Tetragonal Cu3WAs2 from first principles

This crystal was modelled from Cr2As (P4/nmm) by replacing 75% of the Cr by Cu in an ordered pattern, then replacing Cr by W.

The geometry is from r2SCAN (our DFT code, 500 eV cutoff) under symmetry constraints. Values from the hybrid HSE06 (our DFT code), PBEsol (our DFT code) and the machine-learned potential PET-OMat-S follow a separate relaxation.

Computing times, on virtual CPUs of a shared AMD EPYC server
Method | k-points | One run
r2SCAN (our DFT code) | 9×9×6 | 63 s on 1 CPU
PBEsol (our DFT code) | 9×9×6 | 41 s on 1 CPU
r2SCAN+SOC (VASP) | 9×9×6 | not given
MS-B86bl (VASP) | 9×9×6 | not given
r2SCAN+rVV10 (our DFT code) | 9×9×6 | 1.7 min on 1 CPU
HSE06 (our DFT code) | 7×7×5 | 56 s on 4 CPUs
PET-OMat-S | n/a | under 1 s on 1 CPU
One run is the wall time to compute the 6-atom cell from scratch, at fixed geometry with those k-points, plus any analysis of its bands, orbitals and charges, which differs between methods.

HSE06 tends to make a metal's bands too wide and its moments too large, so a GGA is often nearer to measurement. The density of states is a broadened average over interpolated bands, and can be 20% or more from the value at the Fermi level itself.

Property | r2SCAN | HSE06 | PBEsol | PET-OMat-S
Formation energy (eV/atom) | 0.112 | 0.075 | 0.099 | 0.133
Volume per atom (Å³) | 14.67 | 14.80 | 14.40 | 15.01
Bulk modulus (GPa) | n/a | 135 | 149 | 130
Density of states at E_F (states/eV per atom) | 0.28 | 0.19 | 0.30 | n/a
Shear modulus (GPa) | n/a | 43 | 39 | 42
Debye temperature from elasticity (K) | n/a | 286 | 273 | 283
Highest phonon at Γ (cm⁻¹) | 248 | 249 | 253 | 244

It has no band gap in r2SCAN. It has none in HSE06 either.

At 0 K, r2SCAN finds no imaginary vibration at the zone centre, though PET-OMat-S finds it unstable, with imaginary vibration in a supercell of 48 atoms (down to 29i cm⁻¹). In r2SCAN it is unstable against its elements.

The crystal is tetragonal (P-4m2). Its primitive cell in POSCAR format:
Cu3WAs2
1.0
0 -3.8098 0
3.8098 0 0
0 0 6.0653
Cu W As
3 1 2
Direct
0 0 0
0 0.5 0.3136
0.5 0 0.6864
0.5 0.5 0
0 0.5 0.7113
0.5 0 0.2887